Relaxed structures: CdGa2SnO6

Films of CdGa2SnO6 with (001) faces were cut to different thicknesses. Each has the bulk's composition, and bare surfaces. Indices refer to the conventional cell of the ordered crystal (C2/c). The in-plane lattice was held at the bulk's, and all atoms relaxed.

CdGa2SnO6 (C2/c), relaxed in PBEsol:
{"group": "C2/c", "cell": {"a": 10.795, "b": 9.236, "c": 5.98, "beta": 112.34}, "sites": [["Cd", "4e", 0, 0.0972, 0.75], ["Ga", "8f", 0.2038, 0.4229, 0.6583], ["O", "8f", 0.0956, 0.2637, 0.6109], ["O", "8f", 0.1148, 0.0996, 0.1824], ["O", "8f", 0.1485, 0.4356, 0.318], ["Sn", "4e", 0, 0.266, 0.25]]}

The (001) surface of CdGa2SnO6 (C2/c), 5.5 Å film, relaxed in HSE06:
20
Lattice="7.0984 -0.0098 0 -1.1084 7.0113 0 0 0 17.3048" pbc="T T F"
O 2.108 5.102 6.691
O 5.819 5.516 6.796
Cd -0.083 1.048 7.116
O 4.995 0.378 7.287
Ga 0.41 4.923 7.399
Sn 3.917 5.273 7.449
O 1.931 0.547 7.595
Ga 3.557 1.382 7.833
O 0.204 3.102 7.857
O 3.884 3.18 8.001
O 0.377 5.301 9.303
O 4.058 5.378 9.448
Ga 1.813 0.087 9.471
O 3.439 0.922 9.71
Sn 0.345 3.207 9.856
Ga 3.851 3.557 9.906
O 0.375 1.09 10.017
Cd 5.453 0.421 10.189
O 5.541 2.955 10.509
O 2.153 3.379 10.613

The (001) surface of CdGa2SnO6 (C2/c), 5.5 Å film, relaxed in PBEsol:
20
Lattice="7.1037 0.0001 0 -1.0994 7.0181 0 0 0 17.3048" pbc="T T F"
O 2.122 5.117 6.644
O 5.846 5.573 6.797
Cd -0.083 1.035 7.177
O 4.997 0.394 7.295
Ga 0.436 4.954 7.395
Sn 3.927 5.287 7.45
O 1.942 0.503 7.584
Ga 3.547 1.396 7.823
O 0.228 3.111 7.838
O 3.89 3.192 7.993
O 0.387 5.305 9.312
Ga 1.829 0.082 9.482
O 4.049 5.385 9.466
O 3.434 0.976 9.721
Sn 0.35 3.209 9.855
Ga 3.841 3.543 9.91
O 0.379 1.084 10.01
Cd 5.459 0.443 10.128
O 5.535 2.923 10.508
O 2.154 3.38 10.661

The (001) surface of CdGa2SnO6 (C2/c), 5.5 Å film, relaxed in r2SCAN:
20
Lattice="7.1022 0.0023 0 -1.097 7.017 0 0 0 17.3048" pbc="T T F"
O 2.117 5.11 6.681
O 5.84 5.555 6.806
Cd -0.084 1.037 7.149
O 4.991 0.387 7.309
Ga 0.425 4.939 7.396
Sn 3.927 5.284 7.453
O 1.943 0.528 7.587
Ga 3.55 1.396 7.832
O 0.216 3.112 7.843
O 3.894 3.189 7.997
O 0.384 5.307 9.307
Ga 1.825 0.083 9.473
O 4.063 5.385 9.461
O 3.433 0.952 9.718
Sn 0.352 3.212 9.852
Ga 3.854 3.558 9.909
O 0.385 1.093 9.996
Cd 5.459 0.443 10.156
O 5.541 2.944 10.499
O 2.162 3.386 10.624

The (001) surface of CdGa2SnO6 (C2/c), 8.3 Å film, relaxed in HSE06:
30
Lattice="7.0984 -0.0098 0 -1.1084 7.0113 0 0 0 20.0708" pbc="T T F"
O 2.133 1.266 6.292
O 5.884 5.676 6.942
O 2.01 5.418 7.013
Ga 3.6 1.662 7.085
Cd 0.259 1.012 7.21
O 5.03 0.577 7.474
Sn 3.919 5.487 7.456
Ga 0.361 4.88 7.635
O 3.97 3.324 7.795
O 0.229 3.09 8.021
O 4.2 5.416 9.421
O 0.382 0.961 9.643
O 0.238 5.113 9.559
Ga 3.992 3.614 9.672
Cd 5.294 0.506 10.035
Sn 0.357 3.042 10.035
O 5.396 2.735 10.427
Ga 0.36 6.721 10.399
O 2.422 3.244 10.512
O 3.217 0.194 10.649
O 0.424 2.923 12.05
O 0.077 6.655 12.276
Ga 2.173 3.33 12.436
O 5.405 0.255 12.596
Sn 2.222 6.939 12.615
Cd 5.466 2.621 12.861
Ga 5.591 6.022 12.985
O 3.213 1.898 13.128
O 2.449 5.043 13.058
O 5.427 4.512 13.779

The (001) surface of CdGa2SnO6 (C2/c), 8.3 Å film, relaxed in PBEsol:
30
Lattice="7.1037 0.0001 0 -1.0994 7.0181 0 0 0 20.0708" pbc="T T F"
O 2.111 1.281 6.278
O 5.897 5.723 6.927
O 1.99 5.509 7.005
Ga 3.57 1.653 7.115
Cd 0.259 0.996 7.242
O 5.034 0.603 7.515
Sn 3.916 5.507 7.465
Ga 0.36 4.9 7.634
O 3.965 3.336 7.795
O 0.235 3.095 8.004
O 4.223 5.427 9.442
O 0.371 0.958 9.625
O 0.226 5.119 9.558
Ga 4.002 3.618 9.674
Cd 5.298 0.513 10.035
Sn 0.363 3.047 10.035
O 5.402 2.732 10.446
Ga 0.364 6.731 10.396
O 2.431 3.233 10.513
O 3.216 0.211 10.628
O 0.43 2.928 12.067
O 0.091 6.65 12.276
Ga 2.193 3.331 12.437
O 5.428 0.265 12.555
Sn 2.243 6.938 12.605
Cd 5.456 2.627 12.829
Ga 5.593 6 12.956
O 3.249 1.91 13.144
O 2.543 5.036 13.066
O 5.451 4.501 13.792

The (001) surface of CdGa2SnO6 (C2/c), 8.3 Å film, relaxed in r2SCAN:
30
Lattice="7.1022 0.0023 0 -1.097 7.017 0 0 0 20.0708" pbc="T T F"
O 2.128 1.281 6.3
O 5.893 5.708 6.948
O 1.999 5.468 7.04
Ga 3.586 1.668 7.117
Cd 0.253 1.005 7.23
O 5.027 0.595 7.511
Sn 3.92 5.504 7.471
Ga 0.357 4.894 7.644
O 3.975 3.341 7.8
O 0.225 3.098 8.012
O 4.221 5.426 9.443
O 0.384 0.964 9.633
O 0.233 5.118 9.568
Ga 4.003 3.625 9.679
Cd 5.301 0.519 10.035
Sn 0.363 3.047 10.035
O 5.405 2.747 10.438
Ga 0.371 6.732 10.392
O 2.43 3.238 10.503
O 3.214 0.209 10.627
O 0.436 2.918 12.059
O 0.095 6.661 12.271
Ga 2.19 3.326 12.427
O 5.419 0.259 12.559
Sn 2.241 6.94 12.6
Cd 5.465 2.624 12.841
O 2.502 5.037 13.031
Ga 5.605 6.019 12.953
O 3.234 1.905 13.123
O 5.448 4.519 13.771

The (001) surface of CdGa2SnO6 (C2/c), 11.1 Å film, relaxed in HSE06:
40
Lattice="7.0984 -0.0098 0 -1.1084 7.0113 0 0 0 22.8367" pbc="T T F"
O 2.109 1.254 6.253
O 5.878 5.657 6.937
Ga 3.592 1.632 7.024
O 1.985 5.429 7.021
Cd 0.249 0.98 7.197
O 5.027 0.558 7.404
Sn 3.904 5.482 7.416
O 3.947 3.304 7.731
Ga 0.347 4.881 7.652
O 0.221 3.075 7.991
O 4.174 5.375 9.375
Ga 3.984 3.572 9.6
O 0.239 5.087 9.592
O 0.412 0.904 9.654
Sn 0.336 2.987 9.984
Cd 5.297 0.39 10.133
O 5.376 2.67 10.35
O 2.416 3.226 10.472
Ga 0.392 6.686 10.485
O 3.237 0.108 10.843
O 0.405 2.839 11.994
Ga 2.141 3.273 12.351
O 0.117 6.733 12.365
O 5.364 0.267 12.487
Cd 5.443 2.547 12.703
Sn 2.197 6.972 12.853
O 3.229 2.044 13.183
O 2.294 4.872 13.245
Ga 5.647 6.377 13.237
O 5.458 4.574 13.462
O 2.312 6.884 14.845
O 5.684 6.646 15.106
Ga 2.186 5.078 15.185
O 5.713 2.38 15.433
Sn 5.728 4.467 15.42
Cd 3.392 1.968 15.64
Ga 0.049 1.316 15.812
O 0.548 4.53 15.815
O 3.753 4.293 15.9
O 1.533 1.693 16.584

The (001) surface of CdGa2SnO6 (C2/c), 11.1 Å film, relaxed in PBEsol:
40
Lattice="7.1037 0.0001 0 -1.0994 7.0181 0 0 0 22.8367" pbc="T T F"
O 2.085 1.272 6.254
O 5.887 5.706 6.923
O 1.964 5.521 7.014
Ga 3.559 1.624 7.073
Cd 0.249 0.967 7.243
Sn 3.898 5.5 7.436
O 5.024 0.587 7.483
O 3.937 3.318 7.745
Ga 0.344 4.904 7.655
O 0.218 3.086 7.979
O 4.2 5.389 9.405
O 0.399 0.907 9.631
Ga 3.994 3.582 9.619
O 0.229 5.102 9.593
Sn 0.334 3 9.99
Cd 5.291 0.419 10.106
O 5.38 2.675 10.382
O 2.419 3.222 10.48
Ga 0.396 6.706 10.478
O 3.239 0.129 10.822
O 0.409 2.827 12.014
Ga 2.153 3.268 12.359
O 0.13 6.752 12.357
O 5.372 0.282 12.455
Cd 5.461 2.538 12.73
Sn 2.215 6.974 12.846
O 3.25 2.049 13.205
O 2.32 4.873 13.244
Ga 5.658 6.392 13.218
O 5.453 4.585 13.432
O 2.331 6.888 14.858
O 5.715 6.657 15.092
Ga 2.205 5.07 15.182
O 5.728 2.37 15.354
Sn 5.754 4.475 15.4
Cd 3.4 1.989 15.594
Ga 0.089 1.332 15.763
O 0.586 4.454 15.823
O 3.766 4.269 15.914
O 1.563 1.684 16.583

The (001) surface of CdGa2SnO6 (C2/c), 11.1 Å film, relaxed in r2SCAN:
40
Lattice="7.1022 0.0023 0 -1.097 7.017 0 0 0 22.8367" pbc="T T F"
O 2.104 1.267 6.279
O 5.884 5.689 6.948
O 1.974 5.472 7.048
Ga 3.575 1.637 7.08
Cd 0.245 0.971 7.238
Sn 3.903 5.493 7.444
O 5.016 0.576 7.487
Ga 0.342 4.895 7.668
O 3.951 3.319 7.753
O 0.213 3.086 7.992
O 4.197 5.386 9.409
O 0.411 0.911 9.647
Ga 3.997 3.586 9.627
O 0.233 5.097 9.605
Sn 0.337 2.997 9.997
Cd 5.289 0.422 10.104
O 5.385 2.686 10.376
O 2.421 3.227 10.475
Ga 0.398 6.7 10.482
O 3.232 0.126 10.822
O 0.417 2.831 12.015
Ga 2.154 3.274 12.354
O 0.131 6.747 12.362
O 5.366 0.273 12.461
Cd 5.462 2.537 12.733
Sn 2.214 6.977 12.84
O 3.237 2.046 13.189
O 2.319 4.878 13.231
Ga 5.657 6.39 13.21
O 5.457 4.591 13.428
O 2.339 6.888 14.845
O 5.703 6.657 15.083
Ga 2.21 5.079 15.169
O 5.735 2.384 15.35
Sn 5.751 4.484 15.392
Cd 3.404 1.986 15.598
Ga 0.074 1.32 15.757
O 0.578 4.502 15.789
O 3.77 4.287 15.888
O 1.545 1.69 16.558
